Relaxed structures from a DFT study of H on O's site in ZrO2 (P42/nmc)

They can include metastable forms and reference structures, such as a clean host or a free molecule. Learned potentials proposed many of the starting structures, and made any amorphous part.

A periodic cell (1 H, 39 O and 20 Zr atoms, charge +3), relaxed in DD-RSH-CAM:
60
Lattice="3.6008 7.2017 -5.2272 3.6008 7.2017 5.2272 7.2017 -3.6008 -5.2272" pbc="T T T"
O 9.844 2.672 -8.019
O 8.136 4.519 -7.58
Zr 6.297 4.417 -6.574
Zr 9.98 4.595 -6.586
H 4.845 6.513 -6.051
O 6.289 2.651 -5.537
O 9.795 2.857 -5.473
O 5.648 6.641 -5.531
O 6.625 -1.079 -5.408
O 9.935 6.35 -5.424
O 13.787 10.028 -5.442
O 7.798 4.722 -4.987
O 7.965 8.078 -5.024
O 8.104 1.024 -4.895
O 4.537 4.416 -4.891
O 11.833 8.165 -4.908
Zr 4.566 2.569 -3.993
Zr 8.062 2.907 -3.979
Zr 11.752 6.312 -3.921
Zr 8.076 9.882 -3.931
Zr 8.142 -0.662 -3.766
Zr 8.181 6.397 -3.819
Zr 11.67 9.935 -3.846
Zr 4.452 6.084 -3.708
O 2.749 2.695 -2.883
O 6.323 2.762 -2.89
O 9.835 2.803 -2.886
O 6.323 6.349 -2.898
O 9.861 10.078 -2.891
O 6.292 -0.856 -2.812
O 9.935 6.294 -2.812
O 6.369 9.958 -2.81
O 4.505 8.124 -2.52
O 4.589 0.968 -2.415
O 8.064 4.571 -2.391
O 8.164 8.102 -2.357
O 8.134 0.844 -2.278
O 11.669 8.114 -2.298
O 8.088 11.905 -2.257
O 4.472 4.591 -2.24
Zr 2.819 1.086 -1.47
Zr 9.826 4.47 -1.407
Zr 6.325 0.907 -1.3
Zr 6.302 4.483 -1.286
Zr 6.315 8.058 -1.339
Zr 2.62 4.609 -1.194
Zr 9.952 7.951 -1.207
Zr 6.355 11.694 -1.206
O 6.243 6.269 -0.268
O 6.366 9.847 -0.255
O 2.463 2.656 -0.211
O 6.234 2.685 -0.248
O 8.105 4.471 0.22
O 8.203 7.954 0.227
O 4.518 8.131 0.226
O 4.32 4.504 0.351
Zr 4.485 6.332 1.349
Zr 8.094 6.214 1.353
O 6.353 6.357 2.364
O 4.513 8.113 2.93

A periodic cell (1 H, 39 O and 20 Zr atoms, charge +2, net moment 1 μB), relaxed in DD-RSH-CAM:
60
Lattice="3.6008 7.2017 -5.2272 3.6008 7.2017 5.2272 7.2017 -3.6008 -5.2272" pbc="T T T"
O 9.865 2.656 -8.085
O 8.103 4.522 -7.585
Zr 9.927 4.545 -6.573
Zr 6.288 4.549 -6.52
O 6.303 2.705 -5.539
O 9.877 2.759 -5.516
O 9.957 6.341 -5.506
O 6.061 6.424 -5.482
O 13.757 10.012 -5.473
O 8.019 4.616 -5.001
O 8.078 8.125 -5.006
O 8.107 1.001 -4.943
O 4.497 4.41 -4.944
O 11.825 8.156 -4.945
Zr 4.528 2.581 -3.972
Zr 8.079 2.831 -3.972
Zr 11.729 6.319 -3.928
Zr 8.099 6.377 -3.909
Zr 8.121 9.888 -3.893
Zr 11.688 9.927 -3.894
Zr 8.126 -0.674 -3.813
Zr 4.482 6.085 -3.812
O 6.301 -0.882 -2.875
O 2.741 2.673 -2.901
O 6.304 2.706 -2.911
O 9.865 2.737 -2.9
O 6.307 6.294 -2.879
O 9.882 6.285 -2.899
O 6.34 9.946 -2.86
O 9.905 9.909 -2.89
O 4.501 8.104 -2.485
O 4.547 0.907 -2.395
O 8.06 4.503 -2.394
O 8.108 8.09 -2.357
O 8.127 0.862 -2.324
O 4.482 4.548 -2.326
O 11.688 8.046 -2.329
O 8.119 11.764 -2.331
Zr 2.774 0.918 -1.417
Zr 9.834 4.492 -1.417
Zr 6.315 0.917 -1.31
Zr 2.644 4.514 -1.265
Zr 6.292 4.493 -1.309
Zr 6.281 8.071 -1.347
Zr 9.919 8.063 -1.29
Zr 6.363 11.703 -1.264
O 6.302 2.705 -0.274
O 6.248 6.272 -0.282
O 6.329 9.854 -0.29
O 2.444 2.599 -0.249
O 10.142 6.187 -0.25
H 0.913 0.904 0.223
O 8.125 4.487 0.22
O 8.184 7.997 0.226
O 4.379 4.456 0.281
O 4.502 8.107 0.266
Zr 8.111 6.236 1.319
Zr 4.478 6.292 1.298
O 6.324 6.325 2.325
O 4.503 8.107 2.956

A periodic cell (1 H, 39 O and 20 Zr atoms, charge +1), relaxed in DD-RSH-CAM:
60
Lattice="3.6008 7.2017 -5.2272 3.6008 7.2017 5.2272 7.2017 -3.6008 -5.2272" pbc="T T T"
O 9.879 2.701 -8.13
O 8.093 4.518 -7.569
Zr 9.911 4.523 -6.554
Zr 6.293 4.527 -6.526
O 6.301 2.7 -5.537
O 9.887 2.727 -5.526
O 9.932 6.325 -5.521
O 6.155 6.356 -5.516
O 13.659 9.946 -5.515
O 8.052 4.561 -4.972
O 8.074 8.113 -4.978
O 8.102 0.95 -4.935
O 4.498 4.45 -4.935
O 11.77 8.131 -4.946
Zr 4.516 2.634 -3.956
Zr 8.089 2.765 -3.955
Zr 8.117 -0.809 -3.888
Zr 4.488 6.21 -3.888
Zr 8.101 6.34 -3.917
Zr 11.719 6.315 -3.921
Zr 8.115 9.888 -3.908
Zr 11.693 9.916 -3.91
O 6.301 -0.91 -2.909
O 2.728 2.678 -2.912
O 6.302 2.701 -2.915
O 9.876 2.723 -2.911
O 6.304 6.314 -2.911
O 9.893 6.287 -2.913
O 6.326 9.9 -2.903
O 9.904 9.904 -2.908
O 4.533 0.897 -2.364
O 8.073 4.506 -2.364
O 8.12 0.85 -2.333
O 4.485 4.552 -2.335
O 4.501 8.102 -2.341
O 8.115 8.087 -2.342
O 11.7 8.072 -2.33
O 8.107 11.732 -2.331
Zr 2.756 0.908 -1.367
Zr 9.849 4.492 -1.367
Zr 6.325 0.904 -1.321
Zr 2.673 4.504 -1.288
Zr 6.279 4.496 -1.321
Zr 6.295 8.08 -1.329
Zr 9.914 8.074 -1.298
Zr 6.332 11.699 -1.287
O 2.545 2.656 -0.289
O 6.303 2.7 -0.296
O 10.052 6.245 -0.286
O 6.27 6.277 -0.296
O 6.321 9.874 -0.3
O 8.129 4.49 0.248
O 4.434 4.47 0.281
O 8.152 8.04 0.254
O 4.5 8.102 0.322
H 0.902 0.899 0.443
Zr 4.486 6.287 1.304
Zr 8.105 6.261 1.312
O 6.311 6.317 2.312
O 4.502 8.103 2.991

A periodic cell (1 H, 39 O and 20 Zr atoms, net moment 1 μB), relaxed in DD-RSH-CAM:
60
Lattice="3.6008 7.2017 -5.2272 3.6008 7.2017 5.2272 7.2017 -3.6008 -5.2272" pbc="T T T"
O 9.848 2.699 -8.102
O 8.071 4.519 -7.539
Zr 9.88 4.525 -6.554
Zr 6.268 4.518 -6.506
O 6.29 2.698 -5.53
O 9.886 2.731 -5.519
O 6.164 6.332 -5.516
O 9.915 6.315 -5.511
O 13.594 9.91 -5.522
O 8.094 0.939 -4.948
O 4.491 4.462 -4.949
O 8.05 4.539 -4.941
O 8.056 8.102 -4.94
O 11.731 8.117 -4.938
Zr 8.112 -0.932 -3.93
Zr 4.492 2.689 -3.939
Zr 8.088 2.713 -3.939
Zr 4.481 6.331 -3.928
Zr 8.088 6.316 -3.891
Zr 11.698 6.309 -3.914
Zr 8.099 9.893 -3.903
Zr 11.688 9.909 -3.906
O 6.274 -0.905 -2.874
O 2.7 2.678 -2.913
O 6.289 2.704 -2.917
O 9.881 2.72 -2.912
O 6.311 6.292 -2.874
O 9.883 6.279 -2.904
O 6.336 9.916 -2.873
O 9.891 9.903 -2.908
O 4.492 8.099 -2.362
O 4.519 0.904 -2.327
O 8.108 0.881 -2.328
O 4.469 4.523 -2.329
O 8.067 4.493 -2.325
O 8.108 8.084 -2.314
O 11.682 8.074 -2.334
O 8.104 11.736 -2.335
Zr 2.745 0.91 -1.326
Zr 6.325 0.897 -1.321
Zr 2.663 4.525 -1.294
Zr 6.256 4.501 -1.328
Zr 9.837 4.489 -1.321
Zr 6.3 8.078 -1.316
Zr 9.914 8.086 -1.282
Zr 6.315 11.681 -1.3
O 2.569 2.686 -0.299
O 6.288 2.7 -0.301
O 6.262 6.281 -0.287
O 9.994 6.278 -0.286
O 6.292 9.877 -0.292
H 0.829 0.898 0.341
O 4.438 4.481 0.288
O 8.125 4.499 0.29
O 4.496 8.101 0.327
O 8.114 8.068 0.284
Zr 4.486 6.288 1.313
Zr 8.101 6.288 1.334
O 6.299 6.329 2.32
O 4.489 8.104 3.023

A periodic cell (1 H, 39 O and 20 Zr atoms, charge -1), relaxed in DD-RSH-CAM:
60
Lattice="3.6008 7.2017 -5.2272 3.6008 7.2017 5.2272 7.2017 -3.6008 -5.2272" pbc="T T T"
O 9.897 2.622 -8.119
O 8.126 4.506 -7.546
Zr 9.917 4.521 -6.555
Zr 6.293 4.497 -6.517
O 13.6 9.9 -5.565
O 6.31 2.699 -5.534
O 9.916 2.726 -5.54
O 6.237 6.288 -5.531
O 9.953 6.306 -5.539
O 8.106 0.907 -4.94
O 4.511 4.493 -4.933
O 8.09 4.517 -4.942
O 8.099 8.092 -4.925
O 11.753 8.115 -4.916
H 7.038 -2.701 -4.407
Zr 8.135 -1.109 -4.059
Zr 4.508 6.504 -4.056
Zr 4.487 2.737 -3.91
Zr 8.109 2.655 -3.924
Zr 8.064 6.286 -3.909
Zr 11.687 6.315 -3.922
Zr 8.098 9.888 -3.912
Zr 11.729 9.914 -3.905
O 6.327 -0.831 -2.889
O 2.673 2.653 -2.934
O 6.304 2.706 -2.934
O 9.922 2.766 -2.946
O 6.282 6.3 -2.903
O 9.878 6.27 -2.931
O 6.307 9.922 -2.906
O 9.915 9.907 -2.914
O 4.525 8.103 -2.366
O 4.531 0.9 -2.318
O 8.138 1.064 -2.268
O 4.48 4.347 -2.268
O 8.063 4.516 -2.322
O 8.113 8.104 -2.316
O 11.682 8.069 -2.33
O 8.116 11.715 -2.327
Zr 2.707 0.913 -1.29
Zr 6.329 0.902 -1.346
Zr 2.683 4.535 -1.315
Zr 6.257 4.481 -1.318
Zr 9.832 4.492 -1.321
Zr 6.326 8.079 -1.319
Zr 9.923 8.111 -1.29
Zr 6.322 11.672 -1.31
O 2.639 2.715 -0.309
O 6.301 2.699 -0.297
O 6.268 6.29 -0.309
O 10.002 6.299 -0.333
O 6.312 9.881 -0.309
O 4.476 4.494 0.311
O 8.123 4.51 0.29
O 4.511 8.103 0.316
O 8.123 8.078 0.287
Zr 4.521 6.296 1.307
Zr 8.145 6.32 1.347
O 6.324 6.301 2.311
O 4.489 8.094 3.027

A periodic cell (1 H, 39 O and 20 Zr atoms, charge -2, net moment 1 μB), relaxed in DD-RSH-CAM:
60
Lattice="3.6008 7.2017 -5.2272 3.6008 7.2017 5.2272 7.2017 -3.6008 -5.2272" pbc="T T T"
O 9.886 2.615 -8.118
O 8.114 4.493 -7.536
Zr 9.905 4.503 -6.561
Zr 6.282 4.501 -6.518
O 10.009 6.285 -5.555
O 13.558 9.9 -5.561
O 6.352 2.7 -5.548
O 9.946 2.711 -5.542
O 6.298 6.297 -5.515
O 8.144 0.887 -4.966
O 4.542 4.5 -4.934
O 8.128 4.509 -4.928
O 8.183 8.064 -4.922
O 11.761 8.106 -4.911
H 6.969 -2.696 -4.394
Zr 8.132 -1.172 -4.095
Zr 4.508 6.55 -4.069
Zr 8.11 2.633 -3.926
Zr 4.471 2.763 -3.888
Zr 8.029 6.273 -3.888
Zr 11.665 6.302 -3.94
Zr 8.062 9.866 -3.933
Zr 11.714 9.913 -3.914
O 6.305 2.716 -2.955
O 9.925 2.757 -2.953
O 6.306 -0.828 -2.891
O 2.648 2.678 -2.921
O 6.266 6.25 -2.88
O 9.876 6.281 -2.936
O 9.89 9.905 -2.924
O 6.311 9.967 -2.885
O 4.516 0.927 -2.314
O 8.123 1.096 -2.263
O 8.079 4.519 -2.303
O 4.514 8.093 -2.345
O 8.085 8.094 -2.319
O 11.663 8.076 -2.33
O 8.114 11.753 -2.308
O 4.474 4.305 -2.235
Zr 2.66 0.911 -1.298
Zr 6.307 0.888 -1.342
Zr 2.661 4.522 -1.322
Zr 6.273 4.486 -1.308
Zr 9.889 4.502 -1.307
Zr 6.297 8.093 -1.306
Zr 9.894 8.119 -1.302
Zr 6.3 11.675 -1.318
O 2.759 2.702 -0.289
O 6.333 2.689 -0.315
O 6.301 6.307 -0.301
O 9.885 6.328 -0.325
O 6.315 9.895 -0.299
O 4.539 4.499 0.335
O 8.093 4.509 0.311
O 4.545 8.094 0.288
O 8.117 8.122 0.297
Zr 4.529 6.296 1.312
Zr 8.152 6.336 1.323
O 6.331 6.307 2.322
O 4.49 8.085 2.915

A periodic cell (1 H, 39 O and 20 Zr atoms, charge -3), relaxed in DD-RSH-CAM:
60
Lattice="3.6008 7.2017 -5.2272 3.6008 7.2017 5.2272 7.2017 -3.6008 -5.2272" pbc="T T T"
O 9.903 2.586 -8.179
O 8.121 4.338 -7.47
Zr 9.92 4.478 -6.555
Zr 6.262 4.527 -6.53
O 9.965 2.665 -5.581
O 10.102 6.297 -5.601
O 13.728 9.94 -5.643
O 6.395 2.723 -5.524
O 6.247 6.304 -5.512
O 8.117 0.869 -5.022
O 4.553 4.484 -4.873
O 8.188 4.535 -4.898
O 8.252 8.021 -4.913
O 11.857 8.151 -4.922
H 6.986 -2.681 -4.476
Zr 8.127 -1.168 -4.185
Zr 4.502 6.516 -4.065
Zr 11.675 6.33 -4.031
Zr 8.104 2.63 -3.941
Zr 8.007 9.832 -3.924
Zr 11.631 9.934 -3.865
Zr 4.46 2.785 -3.809
Zr 8.016 6.249 -3.816
O 9.898 2.663 -3.013
O 6.256 -0.85 -2.902
O 2.584 2.731 -2.877
O 6.316 2.772 -2.929
O 6.226 6.208 -2.874
O 9.938 6.255 -2.95
O 9.822 9.905 -2.884
O 6.278 9.97 -2.843
O 4.493 8.073 -2.404
O 11.597 8.174 -2.379
O 4.474 1 -2.323
O 8.074 1.094 -2.296
O 8.11 4.587 -2.266
O 8.055 8.051 -2.316
O 8.086 11.756 -2.261
O 4.462 4.286 -2.164
Zr 6.25 0.883 -1.368
Zr 2.578 4.492 -1.384
Zr 6.304 4.473 -1.255
Zr 10.018 4.571 -1.305
Zr 6.249 8.137 -1.319
Zr 9.866 8.166 -1.279
Zr 6.247 11.718 -1.337
Zr 2.56 0.981 -1.199
O 6.401 2.644 -0.301
O 6.345 6.359 -0.308
O 9.72 6.385 -0.308
O 6.256 9.909 -0.289
O 2.906 2.779 -0.225
O 4.531 8.077 0.242
O 8.103 8.212 0.303
O 4.73 4.471 0.412
O 8.051 4.501 0.355
Zr 4.564 6.268 1.329
Zr 8.143 6.386 1.258
O 6.39 6.162 2.314
O 4.536 7.864 2.83

A periodic cell (1 H, 39 O and 20 Zr atoms, net moment 1 μB), relaxed in DD-RSH-CAM:
60
Lattice="3.6008 7.2017 -5.2272 3.6008 7.2017 5.2272 7.2017 -3.6008 -5.2272" pbc="T T T"
O 9.866 2.69 -8.137
O 8.08 4.494 -7.552
Zr 9.893 4.536 -6.564
Zr 6.282 4.518 -6.522
O 6.287 2.702 -5.541
O 9.91 2.732 -5.538
O 6.178 6.328 -5.524
O 9.925 6.321 -5.51
O 13.632 9.918 -5.534
O 8.104 0.953 -4.991
O 8.071 4.534 -4.958
O 11.754 8.12 -4.956
O 4.501 4.458 -4.937
O 8.066 8.101 -4.946
Zr 8.113 -0.975 -3.962
Zr 8.103 2.695 -3.952
Zr 4.505 2.666 -3.94
Zr 4.482 6.256 -3.906
Zr 8.107 6.311 -3.897
Zr 11.719 6.314 -3.922
Zr 8.088 9.891 -3.905
Zr 11.681 9.909 -3.915
O 6.266 -0.899 -2.855
O 2.714 2.694 -2.912
O 6.301 2.715 -2.929
O 9.897 2.739 -2.932
O 6.306 6.3 -2.911
O 9.906 6.279 -2.914
O 9.889 9.899 -2.92
O 6.357 9.906 -2.85
O 4.5 8.093 -2.371
O 11.691 8.086 -2.357
O 4.531 0.928 -2.336
O 8.123 0.915 -2.339
O 4.484 4.546 -2.329
O 8.078 4.517 -2.335
O 8.122 8.061 -2.32
O 8.112 11.751 -2.333
Zr 2.759 0.909 -1.331
Zr 6.346 0.897 -1.339
Zr 2.662 4.522 -1.299
Zr 6.278 4.502 -1.331
Zr 9.849 4.488 -1.341
Zr 6.31 8.088 -1.338
Zr 9.931 8.085 -1.29
Zr 6.317 11.679 -1.312
O 2.608 2.689 -0.302
O 6.316 2.7 -0.312
O 6.266 6.286 -0.307
O 10.008 6.272 -0.297
O 6.311 9.875 -0.289
H 0.906 0.848 0.32
O 4.459 4.479 0.287
O 8.131 4.498 0.277
O 4.503 8.109 0.317
O 8.131 8.06 0.277
Zr 4.505 6.291 1.302
Zr 8.12 6.28 1.326
O 6.322 6.329 2.309
O 4.508 8.11 3.013

A periodic cell (1 H, 39 O and 20 Zr atoms, charge -1, net moment 2 μB), relaxed in DD-RSH-CAM:
60
Lattice="3.6008 7.2017 -5.2272 3.6008 7.2017 5.2272 7.2017 -3.6008 -5.2272" pbc="T T T"
O 9.861 2.679 -8.097
O 8.089 4.516 -7.538
Zr 6.281 4.516 -6.511
Zr 9.881 4.509 -6.536
O 6.303 2.699 -5.541
O 9.901 2.704 -5.519
O 6.284 6.33 -5.514
O 9.939 6.3 -5.517
O 13.525 9.928 -5.521
O 8.092 0.888 -4.959
O 4.511 4.509 -4.96
O 8.095 4.506 -4.934
O 8.124 8.091 -4.931
O 11.724 8.11 -4.925
Zr 8.115 -1.094 -3.964
Zr 4.488 6.473 -3.951
Zr 8.105 2.646 -3.936
Zr 4.499 2.751 -3.937
Zr 8.074 6.295 -3.906
Zr 11.693 6.301 -3.922
Zr 8.095 9.886 -3.918
Zr 11.707 9.918 -3.918
O 6.292 -0.885 -2.868
O 2.698 2.681 -2.919
O 6.3 2.705 -2.94
O 9.909 2.725 -2.921
O 6.316 6.287 -2.871
O 9.888 6.28 -2.908
O 6.34 9.926 -2.868
O 9.903 9.905 -2.92
O 4.525 0.904 -2.32
O 8.123 0.977 -2.301
O 4.482 4.447 -2.307
O 8.082 4.497 -2.319
O 4.502 8.095 -2.326
O 8.118 8.092 -2.311
O 11.69 8.062 -2.327
O 8.117 11.741 -2.329
Zr 2.739 0.907 -1.341
Zr 6.332 0.894 -1.321
Zr 2.684 4.507 -1.304
Zr 6.274 4.506 -1.321
Zr 9.868 4.492 -1.342
Zr 6.326 8.095 -1.31
Zr 9.926 8.084 -1.281
Zr 6.321 11.696 -1.307
O 2.693 2.674 -0.293
O 6.301 2.7 -0.319
O 6.266 6.303 -0.293
O 9.911 6.271 -0.284
O 6.301 9.899 -0.291
H 0.901 0.899 0.059
O 4.479 4.494 0.3
O 8.078 4.509 0.296
O 4.5 8.102 0.299
O 8.105 8.097 0.294
Zr 4.515 6.302 1.304
Zr 8.136 6.305 1.324
O 6.318 6.323 2.317
O 4.504 8.102 2.923

A periodic cell (40 O and 20 Zr atoms), relaxed in DD-RSH-CAM:
60
Lattice="3.6008 7.2017 -5.2272 3.6008 7.2017 5.2272 7.2017 -3.6008 -5.2272" pbc="T T T"
O 9.906 2.691 -8.13
O 8.103 4.489 -7.547
Zr 6.297 4.5 -6.543
Zr 9.893 4.497 -6.52
O 6.333 2.706 -5.523
O 9.917 2.695 -5.519
O 6.317 6.288 -5.523
O 9.938 6.3 -5.517
O 13.54 9.905 -5.521
O 8.12 0.89 -4.922
O 4.504 4.491 -4.937
O 8.138 4.501 -4.931
O 8.118 8.091 -4.929
O 11.728 8.108 -4.927
Zr 8.096 -0.9 -3.895
Zr 4.496 2.696 -3.907
Zr 8.097 2.7 -3.928
Zr 4.491 6.301 -3.931
Zr 8.095 6.299 -3.908
Zr 11.697 6.296 -3.931
Zr 8.098 9.901 -3.943
Zr 11.696 9.902 -3.905
O 6.289 -0.894 -2.905
O 2.691 2.701 -2.913
O 6.31 2.683 -2.908
O 9.889 2.702 -2.904
O 6.29 6.303 -2.909
O 9.906 6.291 -2.91
O 6.314 9.886 -2.912
O 9.892 9.902 -2.909
O 4.498 0.915 -2.314
O 8.109 0.868 -2.31
O 4.504 4.485 -2.329
O 8.094 4.511 -2.321
O 4.493 8.11 -2.31
O 8.102 8.076 -2.317
O 11.698 8.108 -2.311
O 8.1 11.722 -2.323
Zr 2.696 0.893 -1.303
Zr 6.301 0.899 -1.31
Zr 2.698 4.494 -1.31
Zr 6.294 4.502 -1.303
Zr 9.894 4.499 -1.314
Zr 6.296 8.099 -1.31
Zr 9.894 8.099 -1.302
Zr 6.305 11.701 -1.293
O 2.751 2.699 -0.302
O 6.306 2.697 -0.292
O 6.348 6.3 -0.3
O 9.907 6.295 -0.295
O 6.312 9.897 -0.297
O 0.934 0.907 0.305
O 4.526 4.512 0.287
O 8.124 4.489 0.295
O 4.525 8.09 0.3
O 8.131 8.107 0.298
Zr 4.49 6.301 1.327
Zr 8.096 6.298 1.293
O 6.306 6.301 2.318
O 4.501 8.083 2.914

A periodic cell (1 H, 39 O and 20 Zr atoms, charge -3), relaxed in HSE06:
60
Lattice="3.6008 7.2017 -5.2272 3.6008 7.2017 5.2272 7.2017 -3.6008 -5.2272" pbc="T T T"
O 9.907 2.587 -8.171
O 8.118 4.347 -7.486
Zr 9.915 4.492 -6.562
Zr 6.256 4.528 -6.53
O 9.972 2.67 -5.569
O 10.082 6.301 -5.575
O 13.721 9.938 -5.634
O 6.403 2.717 -5.526
O 6.244 6.307 -5.503
O 8.125 0.864 -5.027
O 4.565 4.487 -4.883
O 8.189 4.537 -4.915
O 8.236 8.026 -4.927
O 11.853 8.149 -4.934
H 6.979 -2.682 -4.48
Zr 8.122 -1.175 -4.187
Zr 4.507 6.521 -4.059
Zr 11.679 6.332 -4.014
Zr 8.101 2.635 -3.941
Zr 8.007 9.837 -3.917
Zr 11.639 9.936 -3.877
Zr 4.453 2.786 -3.822
Zr 8.026 6.25 -3.823
O 9.896 2.644 -3.006
O 6.258 -0.87 -2.886
O 2.59 2.731 -2.868
O 6.31 2.763 -2.931
O 6.236 6.209 -2.868
O 9.937 6.264 -2.924
O 9.831 9.9 -2.885
O 6.274 9.968 -2.833
O 4.498 8.075 -2.404
O 11.606 8.168 -2.393
O 4.47 0.979 -2.34
O 8.066 1.075 -2.31
O 8.116 4.57 -2.287
O 8.062 8.056 -2.329
O 8.084 11.736 -2.272
O 4.467 4.294 -2.173
Zr 6.246 0.881 -1.364
Zr 2.584 4.495 -1.379
Zr 6.305 4.479 -1.259
Zr 10.023 4.579 -1.289
Zr 6.258 8.145 -1.311
Zr 9.871 8.161 -1.287
Zr 6.241 11.722 -1.341
Zr 2.554 0.982 -1.19
O 6.404 2.643 -0.299
O 6.339 6.358 -0.298
O 9.725 6.389 -0.283
O 6.268 9.917 -0.271
O 2.909 2.782 -0.217
O 4.535 8.086 0.238
O 8.05 4.507 0.344
O 8.086 8.21 0.288
O 4.737 4.473 0.403
Zr 4.556 6.273 1.319
Zr 8.134 6.388 1.273
O 6.379 6.163 2.327
O 4.53 7.87 2.817

A periodic cell (1 H, 39 O and 20 Zr atoms, net moment 1 μB), relaxed in HSE06:
60
Lattice="3.6008 7.2017 -5.2272 3.6008 7.2017 5.2272 7.2017 -3.6008 -5.2272" pbc="T T T"
O 9.85 2.697 -8.068
O 8.085 4.539 -7.561
Zr 9.893 4.515 -6.559
Zr 6.274 4.52 -6.518
O 6.317 2.701 -5.53
O 9.892 2.727 -5.502
O 6.19 6.334 -5.512
O 9.936 6.318 -5.516
O 13.602 9.915 -5.515
O 4.499 4.459 -4.998
O 8.07 4.545 -4.964
O 8.071 8.105 -4.966
O 11.747 8.125 -4.953
O 8.101 0.938 -4.95
Zr 4.502 2.706 -3.958
Zr 4.489 6.387 -3.96
Zr 8.121 -0.873 -3.914
Zr 8.096 2.734 -3.943
Zr 8.081 6.324 -3.904
Zr 11.701 6.313 -3.926
Zr 8.124 9.897 -3.919
Zr 11.716 9.915 -3.91
O 6.296 -0.9 -2.894
O 2.71 2.662 -2.918
O 6.299 2.686 -2.915
O 9.887 2.706 -2.899
O 9.879 6.274 -2.904
O 6.337 9.908 -2.896
O 9.915 9.906 -2.906
O 6.331 6.303 -2.846
O 4.48 4.49 -2.359
O 8.072 4.474 -2.35
O 4.503 8.11 -2.379
O 8.114 11.718 -2.372
O 4.527 0.883 -2.349
O 8.121 0.853 -2.347
O 8.123 8.107 -2.341
O 11.693 8.054 -2.347
Zr 2.752 0.914 -1.34
Zr 6.329 0.899 -1.329
Zr 2.684 4.526 -1.311
Zr 6.257 4.503 -1.338
Zr 9.841 4.492 -1.329
Zr 6.313 8.067 -1.328
Zr 9.922 8.085 -1.292
Zr 6.339 11.682 -1.3
O 2.574 2.684 -0.296
O 6.289 2.702 -0.298
O 6.278 6.281 -0.271
O 10.027 6.273 -0.283
O 6.295 9.873 -0.297
H 0.895 0.94 0.324
O 4.448 4.485 0.256
O 8.136 4.501 0.266
O 4.498 8.097 0.305
O 8.134 8.068 0.257
Zr 4.486 6.291 1.306
Zr 8.098 6.29 1.325
O 6.299 6.326 2.325
O 4.492 8.094 3.003

A periodic cell (1 H, 39 O and 20 Zr atoms, charge -3), relaxed in DD-RSH-CAM:
60
Lattice="3.6008 7.2017 -5.2272 3.6008 7.2017 5.2272 7.2017 -3.6008 -5.2272" pbc="T T T"
O 9.897 2.604 -8.127
O 8.118 4.45 -7.524
Zr 6.281 4.494 -6.532
Zr 9.907 4.489 -6.548
O 6.387 2.707 -5.566
O 10.126 6.283 -5.621
O 13.559 9.934 -5.567
O 9.956 2.697 -5.544
O 6.306 6.277 -5.495
O 8.159 0.879 -4.966
O 8.304 8.03 -4.978
O 4.525 4.499 -4.899
O 8.165 4.532 -4.917
O 11.84 8.106 -4.887
H 6.975 -2.677 -4.371
Zr 8.159 -1.184 -4.124
Zr 4.513 6.581 -4.089
Zr 11.644 6.287 -3.967
Zr 8.117 2.64 -3.917
Zr 4.435 2.77 -3.851
Zr 7.939 6.297 -3.862
Zr 7.977 9.792 -3.942
Zr 11.683 9.918 -3.918
O 6.299 2.713 -2.975
O 9.931 2.756 -2.965
O 9.861 6.299 -2.972
O 6.302 -0.81 -2.924
O 2.609 2.71 -2.9
O 9.845 9.889 -2.932
O 6.204 6.154 -2.833
O 6.279 10.046 -2.837
O 4.504 8.099 -2.356
O 4.49 0.948 -2.344
O 8.083 4.517 -2.293
O 8.035 8.074 -2.348
O 11.635 8.107 -2.327
O 8.109 11.801 -2.257
O 8.122 1.142 -2.25
O 4.464 4.24 -2.18
Zr 6.282 0.889 -1.379
Zr 2.635 4.527 -1.344
Zr 6.287 4.478 -1.282
Zr 9.948 4.513 -1.331
Zr 6.254 8.099 -1.293
Zr 9.869 8.132 -1.318
Zr 6.281 11.688 -1.29
Zr 2.607 0.915 -1.236
O 2.814 2.724 -0.272
O 6.422 2.669 -0.335
O 6.312 6.322 -0.283
O 9.863 6.339 -0.35
O 6.321 9.878 -0.28
O 8.066 4.526 0.336
O 4.554 8.07 0.259
O 8.132 8.144 0.276
O 4.591 4.475 0.381
Zr 4.55 6.271 1.325
Zr 8.153 6.364 1.302
O 6.351 6.278 2.338
O 4.5 8.064 2.83

A periodic cell (1 H, 39 O and 20 Zr atoms, net moment 1 μB), relaxed in DD-RSH-CAM:
60
Lattice="3.6008 7.2017 -5.2272 3.6008 7.2017 5.2272 7.2017 -3.6008 -5.2272" pbc="T T T"
O 9.844 2.695 -8.073
O 8.085 4.545 -7.548
Zr 9.894 4.513 -6.561
Zr 6.273 4.52 -6.518
O 6.32 2.7 -5.543
O 9.891 2.727 -5.513
O 6.191 6.333 -5.525
O 9.938 6.318 -5.531
O 13.6 9.913 -5.528
O 4.498 4.451 -4.993
O 8.07 8.106 -4.953
O 8.101 0.942 -4.934
O 8.068 4.547 -4.95
O 11.747 8.124 -4.939
Zr 4.502 2.703 -3.959
Zr 4.489 6.378 -3.96
Zr 8.121 -0.851 -3.908
Zr 8.096 2.741 -3.941
Zr 8.08 6.325 -3.902
Zr 11.7 6.312 -3.927
Zr 8.126 9.899 -3.921
Zr 11.718 9.915 -3.909
O 6.3 -0.897 -2.909
O 2.709 2.658 -2.933
O 6.299 2.685 -2.929
O 9.887 2.708 -2.911
O 6.336 6.301 -2.852
O 9.879 6.272 -2.916
O 6.336 9.91 -2.912
O 9.916 9.907 -2.92
O 4.504 8.111 -2.367
O 8.114 11.717 -2.36
O 4.528 0.88 -2.337
O 8.122 0.853 -2.333
O 4.479 4.486 -2.346
O 8.073 4.471 -2.338
O 8.123 8.109 -2.328
O 11.691 8.05 -2.332
Zr 2.752 0.914 -1.343
Zr 6.329 0.899 -1.328
Zr 2.684 4.528 -1.312
Zr 6.257 4.504 -1.339
Zr 9.841 4.49 -1.33
Zr 6.311 8.064 -1.33
Zr 9.92 8.084 -1.291
Zr 6.342 11.681 -1.298
O 2.571 2.684 -0.308
O 6.288 2.702 -0.312
O 6.278 6.28 -0.282
O 10.029 6.273 -0.294
O 6.294 9.87 -0.313
H 0.897 0.948 0.335
O 4.448 4.486 0.268
O 8.139 4.501 0.279
O 4.497 8.096 0.318
O 8.136 8.067 0.27
Zr 4.486 6.29 1.305
Zr 8.097 6.289 1.326
O 6.298 6.327 2.312
O 4.492 8.093 3.014
